Relaxed structures: Li2Cu3F6

In Li2Cu3F6, every Cu atom was replaced by Ag or Au. Each began in the structure of Li2Cu3F6, and the atoms and the lattice relaxed within its symmetry.

Li2Ag3F6 (C2/m), unstable to distortion according to a learned potential, relaxed in PBE (VASP):
{"group": "C2/m", "cell": {"a": 5.578, "b": 5.413, "c": 9.565, "beta": 100.73}, "sites": [["Ag", "2a", 0, 0, 0], ["Ag", "4i", 0.244, 0, 0.3564], ["F", "4i", 0.2097, 0.5, 0.4011], ["F", "8j", 0.1118, 0.2504, 0.8407], ["Li", "4i", 0.1527, 0.5, 0.2045]]}

Li2Ag3F6 (C2/m), held on the lattice of Li2Cu3F6, relaxed in PBE (VASP):
{"group": "C2/m", "cell": {"a": 5.91, "b": 5.539, "c": 8.628, "beta": 101.51}, "sites": [["Ag", "2a", 0, 0, 0], ["Ag", "4i", 0.1158, 0, 0.3584], ["F", "4i", 0.1775, 0.5, 0.4093], ["F", "8j", 0.1462, 0.2486, 0.8371], ["Li", "4i", 0.0946, 0.5, 0.1988]]}
